Relaxed structures: InGaSb2

One point defect at a time was put into InGaSb2: Sb vacancy (next to 2 Ga and 2 In); Ga-on-Sb antisite (next to 3 Ga and 1 In). The perfect cell has 36 atoms. Its lattice was held, and the atoms relaxed.

InGaSb2 (P1), relaxed in r2SCAN:
36
Lattice="-4.253 -3.165 -8.5425 2.822 6.33 -8.5358 7.0751 -9.4951 0.0067" pbc="T T T"
In 2.808 -3.163 -15.583
Sb -2.066 1.58 -14.817
Ga -0.02 -0.007 -14.148
Sb 2.098 -4.856 -13.433
Sb 2.098 1.474 -13.433
Ga 4.233 -6.348 -12.803
Ga 4.233 -0.018 -12.803
Sb 6.367 -4.856 -12.174
Sb -0.708 -1.691 -12.181
Ga 1.409 -3.172 -11.466
Ga 1.409 3.158 -11.466
Sb 3.458 -7.916 -10.798
Sb 3.458 -1.586 -10.798
In 5.659 -3.162 -10.023
In -1.416 0.003 -10.029
Sb 0.716 -4.627 -9.346
Sb 7.791 -1.462 -9.339
Sb 0.716 1.703 -9.346
In 2.823 -12.65 -8.536
In 2.823 -6.32 -8.536
In 2.823 0.01 -8.536
Sb 4.93 -4.628 -7.726
Sb -2.145 -1.463 -7.733
Sb 4.93 1.702 -7.726
In 7.061 -6.328 -7.041
In -0.015 -3.163 -7.048
Sb 2.187 -7.915 -6.274
Sb 2.187 -1.585 -6.274
Ga 4.233 -9.503 -5.605
Ga 4.233 -3.173 -5.605
Sb 6.351 -8.021 -4.891
Ga 1.411 -0.018 -4.268
Sb 3.545 -4.856 -3.638
Ga 5.663 -6.337 -2.924
Sb 0.636 -1.586 -2.262
In 2.837 -3.162 -1.487

A neutral Sb vacancy (next to 2 Ga and 2 In) in InGaSb2 (P1), 36-atom cell, relaxed in r2SCAN:
35
Lattice="-4.253 -3.165 -8.5425 2.822 6.33 -8.5358 7.0751 -9.4951 0.0067" pbc="T T T"
In 2.746 -3.179 -15.564
Sb -2.048 1.585 -14.849
Ga 0.082 0.061 -14.24
Sb 2.261 1.633 -13.633
Sb 1.883 -4.959 -13.517
Ga 4.143 -6.357 -12.859
Ga 4.174 -0.026 -12.761
Sb 6.308 -4.86 -12.214
Sb -0.601 -1.626 -12.199
Ga 1.392 3.138 -11.597
Ga 1.405 -3.31 -11.468
Sb 3.428 -7.939 -10.828
Sb 3.389 -1.633 -10.771
In 5.659 -3.167 -10.033
In -1.451 0.004 -9.977
Sb 0.735 1.693 -9.434
Sb 7.837 -1.488 -9.31
Sb 0.684 -4.549 -9.216
In 2.754 -6.355 -8.577
In -4.092 -3.099 -8.509
In 2.506 -0.289 -8.357
Sb 4.873 -4.675 -7.766
Sb -1.815 -1.574 -7.656
Sb 4.739 1.534 -7.727
In 7.086 -6.313 -7.129
In 1.006 -2.687 -6.934
Sb 2.157 -7.939 -6.266
Ga 4.218 -9.573 -5.697
Ga 3.877 -3.261 -5.703
Sb 6.277 -7.974 -4.951
Ga 1.323 0.317 -3.952
Sb 3.478 -4.876 -3.57
Ga 5.63 -6.337 -2.907
Sb 0.632 -1.6 -2.287
In 2.812 -3.182 -1.372

A neutral Sb vacancy (next to 2 Ga and 2 In) in InGaSb2 (P1), 36-atom cell, relaxed in PBEsol:
35
Lattice="-4.2329 -3.1488 -8.5114 2.8152 6.2976 -8.508 7.0481 -9.4464 0.0034" pbc="T T T"
In 2.749 -3.159 -15.508
Sb -2.041 1.578 -14.809
Ga 0.084 0.058 -14.199
Sb 2.249 1.627 -13.607
Sb 1.885 -4.931 -13.465
Ga 4.137 -6.324 -12.817
Ga 4.155 -0.02 -12.722
Sb 6.285 -4.828 -12.177
Sb -0.589 -1.618 -12.164
Ga 1.379 3.105 -11.563
Ga 1.409 -3.289 -11.417
Sb 3.427 -7.898 -10.785
Sb 3.373 -1.603 -10.716
In 5.641 -3.135 -10.01
In -1.44 -0.016 -9.935
Sb 0.749 1.664 -9.396
Sb 7.818 -1.476 -9.282
Sb 0.656 -4.488 -9.155
In 2.717 -6.308 -8.558
In -4.062 -3.089 -8.495
In 2.511 -0.303 -8.275
Sb 4.844 -4.644 -7.758
Sb 4.728 1.523 -7.708
Sb -1.774 -1.602 -7.622
In 7.054 -6.283 -7.119
In 1.033 -2.663 -6.841
Sb 2.156 -7.89 -6.248
Ga 4.205 -9.535 -5.698
Ga 3.881 -3.24 -5.688
Sb 6.247 -7.936 -4.95
Ga 1.332 0.288 -3.989
Sb 3.461 -4.84 -3.558
Ga 5.617 -6.304 -2.91
Sb 0.62 -1.601 -2.293
In 2.797 -3.156 -1.365

A neutral Ga-on-Sb antisite (next to 3 Ga and 1 In) in InGaSb2 (P1), 36-atom cell, relaxed in r2SCAN:
36
Lattice="-4.253 -3.165 -8.5425 2.822 6.33 -8.5358 7.0751 -9.4951 0.0067" pbc="T T T"
In 2.807 -3.169 -15.6
Sb -2.081 1.582 -14.813
Ga -0.024 -0.006 -14.16
Sb 2.083 -4.863 -13.432
Sb 2.113 1.447 -13.424
Ga 4.228 -6.339 -12.792
Sb 6.37 -4.843 -12.171
Sb -0.705 -1.698 -12.177
Ga 1.414 3.161 -11.485
Ga 1.415 -3.192 -11.449
Sb 3.446 -7.925 -10.791
Sb 3.458 -1.569 -10.823
In 5.646 -3.146 -10.02
In -1.413 0.008 -10.033
Sb 7.792 -1.442 -9.376
Sb 0.674 -4.655 -9.342
Sb 0.731 1.702 -9.341
In 2.827 -6.31 -8.533
In 2.84 -0.008 -8.539
Sb 4.917 -4.596 -7.688
Sb -2.142 -1.467 -7.73
Sb 4.939 1.717 -7.748
In 7.035 -6.332 -7.049
In -0.005 -3.167 -7.033
Sb 2.168 -7.894 -6.251
Sb 2.221 -1.607 -6.254
Ga 4.228 -9.469 -5.614
Ga 4.211 -3.268 -5.461
Sb 6.341 -7.995 -4.853
Ga 1.405 -0.029 -4.273
Ga 1.535 -6.232 -4.216
Ga 3.532 -4.894 -3.667
Ga 5.539 -6.204 -2.979
Sb 0.664 -1.613 -2.254
In 2.901 -3.304 -1.645
In 7.072 -9.487 -0.004

A neutral Ga-on-Sb antisite (next to 3 Ga and 1 In) in InGaSb2 (P1), 36-atom cell, relaxed in PBEsol:
36
Lattice="-4.2329 -3.1488 -8.5114 2.8152 6.2976 -8.508 7.0481 -9.4464 0.0034" pbc="T T T"
In 2.803 -3.154 -15.553
Sb -2.072 1.574 -14.762
Ga -0.022 -0.006 -14.114
Sb 2.08 -4.837 -13.392
Sb 2.11 1.437 -13.379
Ga 4.216 -6.304 -12.748
Sb 6.352 -4.816 -12.134
Sb -0.696 -1.691 -12.135
Ga 1.416 -3.178 -11.409
Ga 1.415 3.147 -11.448
Sb 3.441 -7.886 -10.751
Sb 3.451 -1.56 -10.789
In 5.631 -3.132 -9.989
In -1.397 0.005 -9.998
Sb 0.671 -4.634 -9.307
Sb 7.771 -1.436 -9.35
Sb 0.736 1.694 -9.307
In 2.821 -6.276 -8.505
In 2.836 -0.009 -8.513
Sb 4.9 -4.566 -7.663
Sb -2.129 -1.461 -7.704
Sb 4.925 1.711 -7.729
In 7.005 -6.302 -7.028
In 0 -3.151 -7.005
Sb 2.157 -7.85 -6.232
Sb 2.219 -1.598 -6.236
Ga 4.212 -9.416 -5.599
Ga 4.194 -3.251 -5.437
Sb 6.32 -7.953 -4.834
Ga 1.401 -0.028 -4.261
Ga 1.529 -6.198 -4.201
Ga 3.522 -4.872 -3.658
Ga 5.521 -6.169 -2.97
Sb 0.667 -1.606 -2.243
In 2.892 -3.291 -1.645
In 7.045 -9.442 -0.006
